Crystal record: TiO3 (P21/m)

TiO3 was modelled from TiS3 (P21/m) by replacing S by O.

Our DFT code relaxed the cell in r2SCAN+D3(BJ), with our DFT code's soft PAW datasets, plane waves to 500 eV, Gaussian smearing of 0.1 eV. A copy was also relaxed with the hybrid HSE06+D3(BJ) (our DFT code) and rVV10 (our DFT code).

Computing times, on virtual CPUs of a shared AMD EPYC server
Method | k-points | One run
r2SCAN+D3(BJ) (our DFT code) | 6×9×3 | 22 s on 1 CPU
r2SCAN+D3(BJ) (VASP) | 6×9×3 | not given
rVV10 (our DFT code) | 6×9×3 | 16 s on 1 CPU
B3LYP (our DFT code) | 3×5×2 | 20 s on 1 CPU
HSE06+D3(BJ) (our DFT code) | 6×9×3 | 37 s on 2 CPUs
PBEsol+DMFT (w2dynamics) | 12×10×6 | not given
One run is the wall time to compute the 8-atom cell from scratch, at fixed geometry with those k-points, plus any analysis of its bands, orbitals and charges, which differs between methods. DMFT's k-points and times are for primitive cells, which can have fewer atoms, and one run covers its bands and all the iterations of its loop.

HSE06+D3(BJ) (our DFT code): In tests on layered crystals, this functional made a layer's own lattice about 1% too small, and put the layers about 3% too close.

data_TiO3
_symmetry_space_group_name_H-M 'P21/m'
_symmetry_Int_Tables_number 11
_cell_length_a 3.925
_cell_length_b 2.933
_cell_length_c 7.01
_cell_angle_alpha 90
_cell_angle_beta 97.09
_cell_angle_gamma 90
loop_
_atom_site_label
_atom_site_fract_x
_atom_site_fract_y
_atom_site_fract_z
O1 0.9955 0.25 0.1804
O2 0.3611 0.25 0.1793
O3 0.2601 0.25 0.5453
Ti1 0.2164 0.75 0.3476

Ti has 8 O at 2.01 to 2.10 Å.

Property | Method and value
Band gap (eV) | r2SCAN+D3(BJ) gives 2.88, HSE06+D3(BJ) gives 4.22, rVV10 gives 2.37
Formation energy (eV/atom) | r2SCAN+D3(BJ) gives −2.339, HSE06+D3(BJ) gives −2.188, rVV10 gives −2.286
Volume per atom (Å³) | r2SCAN+D3(BJ) gives 10.01, HSE06+D3(BJ) gives 9.83, rVV10 gives 10.38
Bulk modulus (GPa) | HSE06+D3(BJ) gives 84, rVV10 gives 75
Harmonic-mean hole mass (m_e) | HSE06+D3(BJ) gives 4.25
Shear modulus (GPa) | HSE06+D3(BJ) gives 51, rVV10 gives 43

In r2SCAN+D3(BJ) the gap is indirect; the valence edge is mainly O p; the conduction edge is mainly Ti d. The tight-binding model GFN1-xTB disagrees on the harmonic-mean hole mass, giving 1.61 m_e. Dynamical mean-field theory (PBEsol+DMFT in w2dynamics; U = 4.6 eV and J = 0.57 eV on Ti d; a static U of 8 eV on O p) describes the paramagnet at 600 K. Such results depend on U and J, and a gap is typically 0.6 eV off. The paramagnet is an insulator, whose states are 10% Ti d just below the gap and 89% just above. It has a gap of about 3.5 eV and no large unscreened d moment.

At 0 K, r2SCAN+D3(BJ) finds no imaginary vibration at the zone centre.